Relaxed structures: Cu2ZnGeSe4

In Cu2ZnGeSe4, one Cu atom in 8 was replaced by Ti, Ru or W. All runs used one cell of 32 atoms, in which the atoms and the lattice relaxed.

Ti substituting for Cu in Cu2ZnGeSe4 (I-42m), 1 in 8, spin-polarized, relaxed in r2SCAN (VASP):
{"group": "I-4", "cell": {"a": 7.963, "c": 22.591}, "sites": [["Cu", "2b", 0, 0, 0.5], ["Cu", "2c", 0, 0.5, 0.25], ["Cu", "2d", 0, 0.5, 0.75], ["Cu", "4e", 0, 0, 0.2488], ["Cu", "4f", 0, 0.5, 0.5034], ["Ge", "8g", 0.2454, 0.2476, 0.6273], ["Se", "8g", 0.0002, 0.7514, 0.3086], ["Se", "8g", 0.0016, 0.7394, 0.0628], ["Se", "8g", 0.0019, 0.749, 0.8098], ["Se", "8g", 0.0023, 0.2478, 0.5606], ["Ti", "2a", 0, 0, 0], ["Zn", "8g", 0.2415, 0.7504, 0.6273]]}

Ti substituting for Cu in Cu2ZnGeSe4 (I-42m), 1 in 8, spin-polarized, relaxed in PBEsol (VASP) (doubtful):
{"group": "I-4", "cell": {"a": 7.929, "c": 22.447}, "sites": [["Cu", "2b", 0, 0, 0.5], ["Cu", "2c", 0, 0.5, 0.25], ["Cu", "2d", 0, 0.5, 0.75], ["Cu", "4e", 0, 0, 0.2489], ["Cu", "4f", 0, 0.5, 0.5049], ["Ge", "8g", 0.2464, 0.7524, 0.373], ["Se", "8g", 0.001, 0.2465, 0.5601], ["Se", "8g", 0.0011, 0.749, 0.8087], ["Se", "8g", 0.0036, 0.249, 0.3078], ["Se", "8g", 0.0083, 0.7441, 0.0596], ["Ti", "2a", 0, 0, 0], ["Zn", "8g", 0.2389, 0.7482, 0.6279]]}

Ru substituting for Cu in Cu2ZnGeSe4 (I-42m), 1 in 8, spin-polarized, relaxed in r2SCAN (VASP):
{"group": "I-4", "cell": {"a": 7.913, "c": 22.527}, "sites": [["Cu", "2b", 0, 0, 0.5], ["Cu", "2c", 0, 0.5, 0.25], ["Cu", "2d", 0, 0.5, 0.75], ["Cu", "4e", 0, 0, 0.2482], ["Cu", "4f", 0, 0.5, 0.5015], ["Ge", "8g", 0.2463, 0.7504, 0.3739], ["Ru", "2a", 0, 0, 0], ["Se", "8g", 0.0017, 0.256, 0.0617], ["Se", "8g", 0.0022, 0.7518, 0.3091], ["Se", "8g", 0.0058, 0.2488, 0.5608], ["Se", "8g", 0.0059, 0.7489, 0.8107], ["Zn", "8g", 0.2454, 0.7494, 0.6262]]}

Ru substituting for Cu in Cu2ZnGeSe4 (I-42m), 1 in 8, spin-polarized, relaxed in PBEsol (VASP) (doubtful):
{"group": "I-4", "cell": {"a": 7.926, "c": 22.139}, "sites": [["Cu", "2b", 0, 0, 0.5], ["Cu", "2c", 0, 0.5, 0.25], ["Cu", "2d", 0, 0.5, 0.75], ["Cu", "4e", 0, 0, 0.2487], ["Cu", "4f", 0, 0.5, 0.5015], ["Ge", "8g", 0.2452, 0.7474, 0.3746], ["Ru", "2a", 0, 0, 0], ["Se", "8g", 0.003, 0.2493, 0.3085], ["Se", "8g", 0.0045, 0.7494, 0.8098], ["Se", "8g", 0.0053, 0.2484, 0.5594], ["Se", "8g", 0.0076, 0.7499, 0.0574], ["Zn", "8g", 0.2404, 0.7472, 0.6262]]}

W substituting for Cu in Cu2ZnGeSe4 (I-42m), 1 in 8, relaxed in r2SCAN (VASP):
{"group": "I-4", "cell": {"a": 7.971, "c": 22.595}, "sites": [["Cu", "2b", 0, 0, 0.5], ["Cu", "2c", 0, 0.5, 0.25], ["Cu", "2d", 0, 0.5, 0.75], ["Cu", "4e", 0, 0, 0.2487], ["Cu", "4f", 0, 0.5, 0.5048], ["Ge", "8g", 0.2447, 0.7487, 0.3724], ["Se", "8g", 0.0027, 0.7489, 0.8096], ["Se", "8g", 0.0057, 0.2489, 0.3086], ["Se", "8g", 0.0072, 0.2467, 0.5609], ["Se", "8g", 0.0112, 0.7476, 0.0582], ["W", "2a", 0, 0, 0], ["Zn", "8g", 0.2333, 0.7461, 0.6277]]}

W substituting for Cu in Cu2ZnGeSe4 (I-42m), 1 in 8, relaxed in PBEsol (VASP):
{"group": "I-4", "cell": {"a": 7.948, "c": 22.368}, "sites": [["Cu", "2b", 0, 0, 0.5], ["Cu", "2c", 0, 0.5, 0.25], ["Cu", "2d", 0, 0.5, 0.75], ["Cu", "4e", 0, 0, 0.2485], ["Cu", "4f", 0, 0.5, 0.5046], ["Ge", "8g", 0.2439, 0.7483, 0.3724], ["Se", "8g", 0.002, 0.7489, 0.8088], ["Se", "8g", 0.0064, 0.2468, 0.5599], ["Se", "8g", 0.008, 0.2488, 0.3076], ["Se", "8g", 0.0128, 0.7473, 0.0579], ["W", "2a", 0, 0, 0], ["Zn", "8g", 0.2324, 0.7454, 0.6277]]}
